Relaxed structures: ZnGa2S4

In ZnGa2S4, one Ga atom in 10 (site 2 of 2) was replaced by Co, Ge or Sn. All runs used one cell of 35 atoms, in which the atoms and the lattice relaxed.

Co substituting for Ga (site 2 of 2) in ZnGa2S4 (I-4), 1 in 10, spin-polarized, relaxed in PBEsol (GPAW) (doubtful):
{"group": "I-4", "cell": {"a": 11.761, "c": 10.374}, "sites": [["Co", "2d", 0, 0.5, 0.75], ["Ga", "2a", 0, 0, 0], ["Ga", "8g", 0.0995, 0.2002, 0.2497], ["Ga", "8g", 0.0998, 0.6999, 0.5005], ["S", "8g", 0.0424, 0.3466, 0.117], ["S", "8g", 0.0469, 0.8573, 0.3822], ["S", "8g", 0.0511, 0.3565, 0.6257], ["S", "8g", 0.0535, 0.8428, 0.8822], ["S", "8g", 0.2421, 0.7451, 0.1167], ["Zn", "2c", 0, 0.5, 0.25], ["Zn", "8g", 0.1014, 0.2003, 0.7505]]}
